Relaxed structures: Ge7Si

In Ge7Si, every Si atom was replaced by C or Sn. Each began in the structure of Ge7Si, and the atoms and the lattice relaxed within its symmetry.

Ge7C (Cm), relaxed in PBEsol:
{"group": "Cm", "cell": {"a": 14.136, "b": 3.817, "c": 6.576, "beta": 117.04}, "sites": [["C", "2a", 0.2828, 0.5, 0.1263], ["Ge", "2a", 0.0248, 0.5, 0.1896], ["Ge", "2a", 0.0414, 0, 0.7027], ["Ge", "2a", 0.2206, 0.5, 0.355], ["Ge", "2a", 0.2357, 0, 0.9398], ["Ge", "2a", 0.2794, 0, 0.6108], ["Ge", "2a", 0.4469, 0.5, 0.2838], ["Ge", "2a", 0.4683, 0, 0.7921]]}
